WTiPd4 (P4/mmm)

This crystal was derived from WMoPd4 (P4/mmm) by replacing Mo by Ti.

How was it computed?
Structure relaxed by PBEsol in a DFT program. Relaxed separately: the machine-learned potential PET-OMAD-S.

Computing times, on virtual CPUs of a shared AMD EPYC server
Method | k-points | One run
PBEsol | 14×14×3 | 22 s on 1 CPU
r2SCAN | 14×14×3 | 48 s on 1 CPU
HSE06 | 11×11×3 | 35 s on 4 CPUs
HISS | 11×11×3 | 41 s on 4 CPUs
PET-OMAD-S | n/a | under 1 s on 1 CPU
One run is the wall time to compute the 6-atom cell from scratch, at fixed geometry with those k-points, plus any analysis of its bands, orbitals and charges, which differs between methods.

The plasma energy is the unscreened one, from the bands' slopes on the Fermi surface, which was sampled on a fine grid of its own, and not on the k-mesh. It is not the plasmon's energy, which is shifted by transitions between bands. Among metals that have been measured, Drude fits to optical data mostly come within 10% of such values for simple and noble metals. They are up to about 40% lower for transition metals and their compounds, and lower still for strongly correlated ones. The mean over directions is a root mean square, and can be far from the value in any one direction: here the values in the basal plane and along c differ by a factor of up to 1.7. Spin-orbit coupling can matter with W: in tests on metals with 5d elements, it lowered the plasma energy by 5% typically and 17% at most. The resistivity is only the part that phonons cause in a perfect, ordered crystal, by the Boltzmann equation with harmonic phonons and no thermal expansion. In tests, half of 74 compounds measured 1.1 to 2 times r2SCAN's value, or 1.2 to 2.1 times PBEsol's, in part from their defects. A quarter measured more, carbides often several times as much, and a few about a third less than was computed. Spin-orbit coupling is left out, and can matter with W: in tests with Ta, W, Re, Ir and Pt, leaving it out put the resistivity 4 to 36% low. The mean over directions is the inverse of the mean conductivity, and is near a polycrystal's value.

Where are the atoms?
data_WTiPd4
_symmetry_space_group_name_H-M 'P4/mmm'
_symmetry_Int_Tables_number 123
_cell_length_a 2.772
_cell_length_b 2.772
_cell_length_c 11.524
_cell_angle_alpha 90
_cell_angle_beta 90
_cell_angle_gamma 90
loop_
_atom_site_label
_atom_site_fract_x
_atom_site_fract_y
_atom_site_fract_z
Ti1 0.5 0.5 0.5
Pd1 0 0 0.3408
Pd2 0.5 0.5 0.164
W1 0 0 0

What is known of its stability?
At 0 K, PBEsol finds no imaginary vibration in a supercell of 300 atoms.

What does the calculation predict?
Property | Method and value
Formation energy (eV/atom) | PBEsol gives −0.309, PET-OMAD-S gives −0.311
Volume per atom (Å³) | PBEsol gives 14.75, PET-OMAD-S gives 14.82
Resistivity from phonons at 300 K (mean over directions), in μΩ cm | PBEsol gives 17.7
Drude plasma energy (mean over directions), in eV | PBEsol gives 5.26

It has no band gap in PBEsol, and the states at the Fermi level are mainly Ti d and Pd d. It has none in HSE06 or HISS either. r2SCAN in a DFT program disagrees on the resistivity from phonons at 300 K (mean over directions), giving 22.7 μΩ cm.